TaW2N3 (Cm)

This crystal was built from TaNb2N3 (Cm; itself made from NbN by substitution) by replacing Nb by W.

Method
r2SCAN: meta-GGA DFT (VASP), gave the structure
PBEsol: plane-wave DFT (VASP), relaxed for itself
MACE-MPA-0: machine-learned potential, relaxed for itself

Computing times, on virtual CPUs of a shared server
Method | k-points | One run
r2SCAN (VASP) | 13×13×7 | not given
r2SCAN (GPAW) | 13×13×7 | 11 min on 8 CPUs
PBEsol (VASP) | 13×13×7 | not given
revTPSS (VASP) | 13×13×7 | not given
MACE-MPA-0 | n/a | under 1 s on 1 CPU
One run is the wall time to compute the 6-atom cell from scratch, at fixed geometry with those k-points, plus any analysis of its bands, orbitals and charges, which differs between methods.

The density of states is a broadened average over interpolated bands, and can be 20% or more from the value at the Fermi level itself.

Structure
The crystal is monoclinic (Cm). Its primitive cell in POSCAR format:
TaW2N3
1.0
-1.4456 0.7604 -3.7398
1.4456 0.7604 -3.7398
0 -5.777 -0.0592
N W Ta
3 2 1
Direct
0.5547 0.5547 0.8882
0.8852 0.8852 0.2198
0.2268 0.2268 0.559
0.6096 0.6096 0.2806
0.9459 0.9459 0.6079
0.2778 0.2778 0.9445

Properties
Formation energy (eV/atom): r2SCAN gives −0.563, PBEsol gives −0.655, MACE-MPA-0 gives −0.525
Volume per atom (Å³): r2SCAN gives 10.43, PBEsol gives 10.27, MACE-MPA-0 gives 10.22
Bulk modulus (GPa): MACE-MPA-0 gives 405
Density of states at E_F (states/eV per atom): r2SCAN gives 0.42, PBEsol gives 0.42

It has no band gap in r2SCAN, and the states at the Fermi level are mainly W d.

Stability
At 0 K, MACE-MPA-0 finds no imaginary vibration in a supercell of 48 atoms.